Relaxed structures: Sn2Ge3SeTe4

Films of Sn2Ge3SeTe4 were cut with (010) or (100) faces. Each has the bulk's composition, and bare surfaces. Indices refer to the conventional cell of the ordered crystal (Imm2). The in-plane lattice was held at the bulk's, and all atoms relaxed.

Sn2Ge3SeTe4 (Imm2), relaxed in PBEsol (GPAW):
{"group": "Imm2", "cell": {"a": 4.211, "b": 5.998, "c": 21.502}, "sites": [["Ge", "2a", 0, 0, 0.6014], ["Ge", "2a", 0, 0, 0.7881], ["Ge", "2a", 0, 0, 0.9936], ["Se", "2b", 0, 0.5, 0.2087], ["Sn", "2a", 0, 0, 0.1945], ["Sn", "2a", 0, 0, 0.4005], ["Te", "2b", 0, 0.5, 0.0134], ["Te", "2b", 0, 0.5, 0.4018], ["Te", "2b", 0, 0.5, 0.5953], ["Te", "2b", 0, 0.5, 0.8026]]}

The (010) surface of Sn2Ge3SeTe4 (Imm2), 12.0 Å film, relaxed in PBEsol (GPAW):
40
Lattice="21.5093 0 0 0 4.2096 0 0 0 22.0156" pbc="T T F"
Te 4.202 0 6.017
Sn 2.108 2.105 6.201
Te 8.827 0 6.304
Sn 6.691 2.105 6.319
Te 21.027 0 6.485
Te 12.977 0 6.708
Ge 11.075 2.105 6.82
Ge 19.197 2.105 6.981
Se 16.961 0 7.085
Ge 15.312 2.105 7.243
Ge 4.495 0 8.822
Se 6.215 2.105 9.001
Ge 8.559 0 9.052
Te 2.136 2.105 9.111
Ge 0.164 0 9.157
Te 10.413 2.105 9.494
Sn 12.87 0 9.651
Te 19.524 2.105 9.71
Sn 17.369 0 9.795
Te 14.971 2.105 9.997
Te 4.216 0 12.019
Sn 6.614 2.105 12.22
Te 8.769 0 12.306
Sn 2.115 2.105 12.365
Te 21.167 0 12.522
Te 12.891 0 12.905
Ge 10.919 2.105 12.859
Se 16.97 0 13.014
Ge 19.314 2.105 12.964
Ge 15.249 2.105 13.194
Ge 4.557 0 14.772
Se 6.207 2.105 14.93
Ge 8.443 0 15.034
Ge 0.321 0 15.196
Te 2.222 2.105 15.307
Te 10.272 2.105 15.531
Sn 17.445 0 15.696
Te 19.582 2.105 15.712
Sn 12.862 0 15.815
Te 14.957 2.105 15.999

The (100) surface of Sn2Ge3SeTe4 (Imm2), 8.4 Å film, relaxed in PBEsol (GPAW):
40
Lattice="5.9977 0 0 0 21.5093 0 0 0 19.3245" pbc="T T F"
Te 0 15.089 6.268
Te 0 10.493 6.378
Te 0 19.517 6.383
Te 0 2.301 6.5
Sn 2.999 6.514 6.633
Sn 2.999 2.045 6.683
Se 0 6.434 6.719
Ge 2.999 10.795 6.828
Ge 2.999 15.155 6.851
Ge 2.999 19.218 6.86
Ge 0 0.024 8.227
Sn 0 12.863 8.184
Ge 0 4.4 8.314
Ge 0 8.515 8.283
Sn 0 17.22 8.284
Se 2.999 17.183 8.483
Te 2.999 4.3 8.57
Te 2.999 8.717 8.611
Te 2.999 12.97 8.616
Te 2.999 21.341 8.633
Te 0 2.215 10.708
Te 0 10.586 10.692
Te 0 19.471 10.714
Se 0 6.428 10.841
Te 0 15.055 10.755
Sn 2.999 6.465 11.041
Ge 2.999 15.155 11.01
Ge 2.999 19.27 11.041
Sn 2.999 2.109 11.141
Ge 2.999 10.779 11.098
Ge 0 0.041 12.496
Ge 0 4.4 12.473
Ge 0 8.464 12.464
Sn 0 12.799 12.642
Se 2.999 17.188 12.606
Sn 0 17.268 12.691
Te 2.999 13.056 12.825
Te 2.999 8.762 12.942
Te 2.999 21.248 12.946
Te 2.999 4.334 13.056
